Relaxed structures: FeNi4

One point defect at a time was put into FeNi4: Fe vacancy; Ni vacancy; Fe-on-Ni antisite. The perfect cell has 30 atoms. Its lattice was held, and the atoms relaxed.

FeNi4 (I4/m), spin-polarized, relaxed in PBE:
{"group": "I4/m", "cell": {"a": 5.593, "c": 3.538}, "sites": [["Fe", "2a", 0, 0, 0], ["Ni", "8h", 0.1007, 0.3006, 0.5]]}

A neutral Fe vacancy in FeNi4 (I4/m), 30-atom cell, spin-polarized, relaxed in PBE:
{"group": "C2/m", "cell": {"a": 7.91, "b": 10.614, "c": 7.91, "beta": 90.0}, "sites": [["Fe", "2d", 0, 0.5, 0.5], ["Fe", "4g", 0, 0.3333, 0], ["Fe", "4h", 0, 0.1667, 0.5], ["Ni", "4i", 0.0988, 0, 0.7062], ["Ni", "4i", 0.0998, 0.5, 0.1985], ["Ni", "4i", 0.1989, 0, 0.4019], ["Ni", "4i", 0.205, 0.5, 0.8995], ["Ni", "8j", 0.1001, 0.1663, 0.1989], ["Ni", "8j", 0.1003, 0.3334, 0.701], ["Ni", "8j", 0.199, 0.1655, 0.9018], ["Ni", "8j", 0.2005, 0.3328, 0.3981]]}

A neutral Ni vacancy in FeNi4 (I4/m), 30-atom cell, spin-polarized, relaxed in PBE:
29
Lattice="-2.7967 2.7967 5.3072 2.7967 -2.7967 5.3072 5.5935 5.5935 0" pbc="T T T"
Fe 2.759 2.805 1.729
Ni 0.565 1.702 1.751
Ni 5.025 3.911 1.756
Fe 0.012 0.01 3.526
Ni 2.258 1.114 3.539
Ni -1.114 2.239 3.542
Ni 4.477 2.235 3.525
Ni 1.115 3.36 3.535
Ni 6.7 3.363 3.533
Ni 3.365 4.468 3.54
Ni 1.701 -0.547 5.307
Ni 0.582 1.676 5.307
Ni 6.117 1.677 5.307
Fe 2.837 2.734 5.307
Fe 8.374 2.804 5.307
Ni -0.571 3.915 5.307
Ni 5.033 3.902 5.307
Ni 1.677 5.019 5.307
Ni 3.918 6.149 5.307
Fe 0.012 0.01 7.089
Ni 2.258 1.114 7.075
Ni -1.114 2.239 7.073
Ni 4.477 2.235 7.089
Ni 1.115 3.36 7.079
Ni 6.7 3.363 7.082
Ni 3.365 4.468 7.074
Ni 0.565 1.702 8.863
Fe 2.759 2.805 8.885
Ni 5.025 3.911 8.858

A neutral Fe-on-Ni antisite in FeNi4 (I4/m), 30-atom cell, spin-polarized, relaxed in PBE:
30
Lattice="-2.7967 2.7967 5.3072 2.7967 -2.7967 5.3072 5.5935 5.5935 0" pbc="T T T"
Ni 0.564 1.684 1.769
Fe 2.825 2.785 1.806
Ni 5.039 3.92 1.764
Ni -1.111 2.237 3.533
Ni 1.116 3.358 3.534
Ni 6.707 3.357 3.545
Ni 3.362 4.485 3.532
Fe 5.591 5.587 3.542
Ni 2.233 1.112 3.562
Ni 4.481 2.224 3.551
Ni 1.673 -0.577 5.307
Fe 3.88 0.547 5.307
Ni 0.559 1.681 5.307
Ni 6.146 1.664 5.307
Fe -2.786 2.804 5.307
Fe 2.77 2.843 5.307
Ni -0.567 3.936 5.307
Ni 5.017 3.906 5.307
Ni 1.68 5.038 5.307
Ni 3.917 6.159 5.307
Ni 2.233 1.112 7.053
Ni -1.111 2.237 7.082
Ni 4.481 2.224 7.063
Ni 1.116 3.358 7.08
Ni 6.707 3.357 7.069
Ni 3.362 4.485 7.082
Fe 5.591 5.587 7.073
Ni 0.564 1.684 8.846
Fe 2.825 2.785 8.809
Ni 5.039 3.92 8.85
